Crystal record: TaSnSe2 (P63/mmc)

The starting structure is a calculated one from the Alexandria database (agm002185253).

Method
Structure relaxed by r2SCAN in our DFT code. Relaxed separately: PBEsol (our DFT code) and the machine-learned potential PET-OMat-S.

Computing times, on virtual CPUs of a shared AMD EPYC server
Method | k-points | One run
r2SCAN (our DFT code) | 13×13×2 | 69 s on 1 CPU
r2SCAN (VASP) | 13×13×2 | not given
PBEsol (our DFT code) | 13×13×2 | 41 s on 1 CPU
r2SCAN+SOC (our DFT code) | 13×13×2 | 80 s on 2 CPUs
v2-sregTM (VASP) | 13×13×2 | not given
HSE06 (our DFT code) | 12×12×2 | 60 s on 8 CPUs
PET-OMat-S | n/a | under 1 s on 1 CPU
One run is the wall time to compute the 8-atom cell from scratch, at fixed geometry with those k-points, plus any analysis of its bands, orbitals and charges, which differs between methods.

The density of states is a broadened average over interpolated bands, and can be 20% or more from the value at the Fermi level itself.

Structure
data_TaSnSe2
_symmetry_space_group_name_H-M 'P63/mmc'
_symmetry_Int_Tables_number 194
_cell_length_a 3.436
_cell_length_b 3.436
_cell_length_c 18.471
_cell_angle_alpha 90
_cell_angle_beta 90
_cell_angle_gamma 120
loop_
_atom_site_label
_atom_site_fract_x
_atom_site_fract_y
_atom_site_fract_z
Se1 0 0 0.1601
Sn1 0 0 0
Ta1 0.3333 0.6667 0.25

Stability
At 0 K, PBEsol finds no imaginary vibration at the zone centre, though PET-OMat-S finds a vibration that is very soft or unstable.

Properties
Formation energy (eV/atom): r2SCAN gives −0.681, PBEsol gives −0.670, PET-OMat-S gives −0.622
Volume per atom (Å³): r2SCAN gives 23.60, PBEsol gives 22.85, PET-OMat-S gives 24.12
Bulk modulus (GPa): PBEsol gives 69
Density of states at E_F (states/eV per atom): r2SCAN gives 0.39, PBEsol gives 0.38
Shear modulus (GPa): PBEsol gives 25

It has no band gap in r2SCAN. It has none in HSE06 either. With 18×18×3 k-points in place of 13×13×2, r2SCAN gives a density of states at E_F of 0.34 states/eV per atom.

Experiment
The measured lattice constant a is 3.42 Å (quoted by Bierman et al., 2025), while r2SCAN gives 3.436 Å. The measured lattice constant c is 18.38 Å (quoted by Bierman et al., 2025), while r2SCAN gives 18.471 Å. The measured volume per atom is 23.27 Å³ (quoted by Bierman et al., 2025), while r2SCAN gives 23.60 Å³.